PbCu2O3 (Pmmn)

This crystal was derived from CaCu2O3 (Pmmn) by replacing Ca by Pb.

How was it computed?
Structure relaxed by r2SCAN in our DFT code. Relaxed separately: the hybrid HSE06 (our DFT code), PBEsol (our DFT code) and the machine-learned potential SevenNet-l3i5.

Computing times, on virtual CPUs of a shared AMD EPYC server
Method | k-points | One run
r2SCAN (our DFT code) | 8×4×10 | 2.3 min on 1 CPU
r2SCAN (VASP) | 8×4×10 | not given
PBEsol (our DFT code) | 8×4×10 | 73 s on 1 CPU
LAK (VASP) | 8×4×10 | not given
TM (VASP) | 8×4×10 | not given
HSE06 (our DFT code) | 8×4×10 | 65 s on 12 CPUs
HSE06 (VASP) | 5×2×5 | not given
SevenNet-l3i5 | n/a | under 1 s on 1 CPU
PBEsol+DMFT (w2dynamics) | 10×10×4 | not given
One run is the wall time to compute the 12-atom cell from scratch, at fixed geometry with those k-points, plus any analysis of its bands, orbitals and charges, which differs between methods. DMFT's k-points and times are for primitive cells, which can have fewer atoms, and one run covers its bands and all the iterations of its loop.

HSE06 tends to make a metal's bands too wide and its moments too large, so a GGA is often nearer to measurement. The density of states is a broadened average over interpolated bands, and can be 20% or more from the value at the Fermi level itself.

Where are the atoms?
The crystal is orthorhombic (Pmmn). Its primitive cell in POSCAR format:
PbCu2O3
1.0
3.9419 0 0
0 11.2218 0
0 0 3.9402
O Pb Cu
6 2 4
Direct
0 0.5 0.3694
0.5 0 0.6306
0 0.8293 0.5433
0.5 0.6707 0.4567
0 0.1707 0.5433
0.5 0.3293 0.4567
0 0 0.9613
0.5 0.5 0.0387
0 0.337 0.4815
0.5 0.163 0.5185
0 0.663 0.4815
0.5 0.837 0.5185

What does the calculation predict?
Property | Method and value
Formation energy (eV/atom) | r2SCAN gives −0.800, HSE06 gives −0.555, PBEsol gives −0.696, SevenNet-l3i5 gives −0.693
Volume per atom (Å³) | r2SCAN gives 14.52, HSE06 gives 15.99, PBEsol gives 13.94, SevenNet-l3i5 gives 15.78
Bulk modulus (GPa) | PBEsol gives 57, SevenNet-l3i5 gives 31
Density of states within 0.4 eV of E_F (states/eV per atom) | r2SCAN gives 0.32, HSE06 gives 0.25, PBEsol gives 0.33
Shear modulus (GPa) | PBEsol gives 21, SevenNet-l3i5 gives 16
Debye temperature from elasticity (K) | PBEsol gives 231, SevenNet-l3i5 gives 203

It has no band gap in r2SCAN, and the states at the Fermi level are mainly Cu d and O p. It has none in HSE06 either. Dynamical mean-field theory (PBEsol+DMFT in w2dynamics; U = 9.4 eV and J = 0.98 eV on Cu d; a static U of 8 eV on O p) describes the paramagnet at 600 K. Such results depend on U and J, and a gap is typically 0.6 eV off. The paramagnet is an insulator, whose states are 59% Cu d just below the gap and 74% just above. It has a gap of about 1.3 eV and unscreened d moments of up to 0.8 μB.

What is known of its stability?
At 0 K, PBEsol finds no imaginary vibration at the zone centre.